Crystal record: YCuSn (P4/nmm)

YCuSn was built from CaCuSn (P4/nmm) by replacing Ca by Y.

Structure relaxed by r2SCAN in our DFT code. Relaxed separately: the hybrid HSE06 (our DFT code).

Computing times, on virtual CPUs of a shared AMD EPYC server
Method | k-points | One run
r2SCAN (our DFT code) | 8×8×5 | 40 s on 1 CPU
r2SCAN-L (VASP) | 8×8×5 | not given
r2SCAN+SOC (our DFT code) | 8×8×5 | 74 s on 1 CPU
HSE06 (our DFT code) | 7×7×4 | 42 s on 4 CPUs
HISS+SOC (our DFT code) | 7×7×4 | 2.9 min on 12 CPUs
One run is the wall time to compute the 6-atom cell from scratch, at fixed geometry with those k-points, plus any analysis of its bands, orbitals and charges, which differs between methods.

The plasma energy is the unscreened one, from the bands' slopes on the Fermi surface, which was sampled on a fine grid of its own, and not on the k-mesh. It is not the plasmon's energy, which is shifted by transitions between bands. Among metals that have been measured, Drude fits to optical data mostly come within 10% of such values for simple and noble metals. They are up to about 40% lower for transition metals and their compounds, and lower still for strongly correlated ones. The mean over directions is a root mean square. The resistivity is only the part that phonons cause in a perfect, ordered crystal, by the Boltzmann equation with harmonic phonons and no thermal expansion. In tests, half of 74 compounds measured 1.1 to 2 times r2SCAN's value, or 1.2 to 2.1 times PBEsol's, in part from their defects. A quarter measured more, carbides often several times as much, and a few about a third less than was computed. The mean over directions is the inverse of the mean conductivity, and is near a polycrystal's value. HSE06 tends to make a metal's bands too wide and its moments too large, so a GGA is often nearer to measurement.

The crystal is tetragonal (P4/nmm). Its primitive cell in fractional coordinates:
a, b, c = 4.419, 4.419, 6.757 Å; α, β, γ = 90°, 90°, 90°
Y 0.5 0 0.2944
Y 0 0.5 0.7056
Cu 0 0 0
Cu 0.5 0.5 0
Sn 0.5 0 0.7667
Sn 0 0.5 0.2333

Method | Formation energy (eV/atom) | Volume per atom (Å³) | Resistivity from phonons at 300 K (mean over directions), in μΩ cm | Drude plasma energy (mean over directions), in eV
r2SCAN | −0.648 | 21.99 | 30.1 | 3.09
HSE06 | −0.696 | 22.14 | n/a | n/a

It has no band gap in r2SCAN. It has none in HSE06 or HISS+SOC either.

A sample of this composition has been made, with a cell that fits P63mc (Sebastian et al., 2006).

At 0 K, r2SCAN finds no imaginary vibration in a supercell of 108 atoms.